Relaxed structures: CaIrO3

In CaIrO3, a fraction x of the Ir atoms was replaced by Rh. Every composition used one cell of 10 atoms with 2 of these sites, and the atoms and the lattice relaxed.

CaIrO3 (Cmcm), relaxed in r2SCAN (VASP):
{"group": "Cmcm", "cell": {"a": 3.186, "b": 9.794, "c": 7.298}, "sites": [["Ca", "4c", 0, 0.2481, 0.75], ["Ir", "4a", 0, 0, 0], ["O", "4c", 0, 0.0754, 0.25], ["O", "8f", 0, 0.3728, 0.0492]]}

CaIrO3 (Cmcm), relaxed in PBEsol (VASP):
{"group": "Cmcm", "cell": {"a": 3.179, "b": 9.702, "c": 7.264}, "sites": [["Ca", "4c", 0, 0.2477, 0.75], ["Ir", "4a", 0, 0, 0], ["O", "4c", 0, 0.0765, 0.25], ["O", "8f", 0, 0.3732, 0.0491]]}

Ca2IrRhO6 (C2/m), spin-polarized, relaxed in r2SCAN (VASP):
{"group": "C2/m", "cell": {"a": 9.811, "b": 3.153, "c": 7.285, "beta": 90.06}, "sites": [["Ca", "4i", 0.249, 0, 0.2415], ["Ir", "2c", 0, 0, 0.5], ["O", "4i", 0.0734, 0, 0.7486], ["O", "4i", 0.1259, 0.5, 0.45], ["O", "4i", 0.1294, 0.5, 0.0496], ["Rh", "2a", 0, 0, 0]]}

Ca2IrRhO6 (C2/m), spin-polarized, relaxed in PBEsol (VASP):
{"group": "C2/m", "cell": {"a": 9.714, "b": 3.145, "c": 7.249, "beta": 90.04}, "sites": [["Ca", "4i", 0.2486, 0, 0.2418], ["Ir", "2c", 0, 0, 0.5], ["O", "4i", 0.0745, 0, 0.749], ["O", "4i", 0.1258, 0.5, 0.4499], ["O", "4i", 0.1289, 0.5, 0.0493], ["Rh", "2a", 0, 0, 0]]}

CaRhO3 (Cmcm), spin-polarized, relaxed in r2SCAN (VASP):
{"group": "Cmcm", "cell": {"a": 3.114, "b": 9.816, "c": 7.295}, "sites": [["Ca", "4c", 0, 0.25, 0.75], ["O", "4c", 0, 0.075, 0.25], ["O", "8f", 0, 0.3732, 0.0517], ["Rh", "4a", 0, 0, 0]]}

CaRhO3 (Cmcm), spin-polarized, relaxed in PBEsol (VASP):
{"group": "Cmcm", "cell": {"a": 3.106, "b": 9.717, "c": 7.256}, "sites": [["Ca", "4c", 0, 0.2497, 0.75], ["O", "4c", 0, 0.0757, 0.25], ["O", "8f", 0, 0.3733, 0.0514], ["Rh", "4a", 0, 0, 0]]}
